Zr4Zn2S (C2/m)

The starting structure is a calculated one from the Alexandria database (agm006045896).

Method
Our DFT code relaxed the cell in r2SCAN, with our DFT code's soft PAW datasets, plane waves to 500 eV, Gaussian smearing of 0.1 eV. That geometry also served for the hybrid HSE06 (our DFT code). A copy was also relaxed with PBEsol (our DFT code) and the machine-learned potential PET-OMat-S.

Computing times, on virtual CPUs of a shared AMD EPYC server
Method | k-points | One run
r2SCAN (our DFT code) | 12×12×6 | 95 s on 2 CPUs
r2SCAN (VASP) | 12×12×6 | not given
PBEsol (our DFT code) | 12×12×6 | 2.3 min on 1 CPU
r2SCAN (our DFT code, second run) | 12×12×6 | 2.1 min on 1 CPU
HSE06 (our DFT code) | 11×11×6 | 2 min on 12 CPUs
PET-OMat-S | n/a | under 1 s on 1 CPU
One run is the wall time to compute the 7-atom cell from scratch, at fixed geometry with those k-points, plus any analysis of its bands, orbitals and charges, which differs between methods.

The formation energy's elemental references include the S8 molecule. HSE06 tends to make a metal's bands too wide and its moments too large, so a GGA is often nearer to measurement. The density of states is a broadened average over interpolated bands, and can be 20% or more from the value at the Fermi level itself.

Structure
The crystal is monoclinic, C2/m (No. 12), with a = 10.923 Å, b = 3.766 Å, c = 7.943 Å, β = 123.7°. Its sites are S 2a (0, 0, 0); Zn 4i (0.3763, 0, 0.339); Zr 4i (0.0925, 0, 0.371), 4i (0.6771, 0, 0.085).

Properties
Formation energy (eV/atom): r2SCAN gives −0.705, PBEsol gives −0.675, PET-OMat-S gives −0.617
Volume per atom (Å³): r2SCAN gives 19.41, PBEsol gives 18.79, PET-OMat-S gives 19.60
Bulk modulus (GPa): PBEsol gives 121, PET-OMat-S gives 107
Density of states at E_F (states/eV per atom): r2SCAN gives 0.84, HSE06 gives 0.67, PBEsol gives 0.83
Shear modulus (GPa): PBEsol gives 54, PET-OMat-S gives 52
Debye temperature from elasticity (K): PBEsol gives 356, PET-OMat-S gives 351
Highest phonon at Γ (cm⁻¹): PBEsol gives 407, PET-OMat-S gives 392

It has no band gap in r2SCAN, and the states at the Fermi level are mainly Zr d. It has none in HSE06 either.

Stability
At 0 K, PBEsol finds no imaginary vibration at the zone centre.